Computed properties of Sc5In2N7 (C2/m)

The starting structure is that of ScN (Fm-3m), with 2/7 of the Sc replaced by In in one ordered arrangement.

Method
We optimised the atoms and lattice with plane-wave PBE, keeping the symmetry. We then ran the hybrid PBE0 on the result. For comparison we relaxed it with the machine-learned potential PET-OMat-S.

Computing times, on virtual CPUs of a shared Intel Xeon (Granite Rapids) server
Method | k-points | One run
PBE | 8×8×3 | 1.8 min on 1 CPU
r2SCAN | 8×8×3 | 2.3 min on 1 CPU
PBE0 | 5×5×2 | 4.5 min on 2 CPUs
PET-OMat-S | n/a | under 1 s on 1 CPU
One run is the wall time to compute the 14-atom cell from scratch, at fixed geometry with those k-points, plus any analysis of its bands, orbitals and charges, which differs between methods.

The PBE0 k-mesh misses a band edge, which was reached by a step of 0.11 eV along the PBE bands.

Properties
Property | Method and value
Band gap (eV) | PBE gives 0.93, PBE0 gives 2.66
Formation energy (eV/atom) | PBE gives −1.230, PET-OMat-S gives −1.310
Volume per atom (Å³) | PBE gives 11.92, PET-OMat-S gives 11.95
Bulk modulus (GPa) | PBE gives 186, PET-OMat-S gives 181
Harmonic-mean electron mass (m_e) | PBE gives 0.474
Harmonic-mean hole mass (m_e) | PBE gives 0.87

In PBE the gap is indirect; the valence edge is mainly N p; the conduction edge is mainly Sc d.

Stability
At 0 K, PBE finds no imaginary vibration at the zone centre.

Structure
The crystal is monoclinic (C2/m). Its primitive cell in POSCAR format:
Sc5In2N7
1.0
5.3272 -1.6209 0.001
5.3272 1.6209 0.001
-0.9669 0 9.6651
N Sc In
7 5 2
Direct
0.7867 0.7867 0.1355
0.0633 0.0633 0.2804
0.3632 0.3632 0.4276
0.6368 0.6368 0.5724
0.9367 0.9367 0.7196
0.2133 0.2133 0.8645
0.5 0.5 0
0.8573 0.8573 0.9305
0.1427 0.1427 0.0695
0.4289 0.4289 0.212
0 0 0.5
0.5711 0.5711 0.788
0.7134 0.7134 0.3534
0.2866 0.2866 0.6466

Sc has 6 N at 2.20 to 2.30 Å; In has 6 N at 2.33 to 2.35 Å.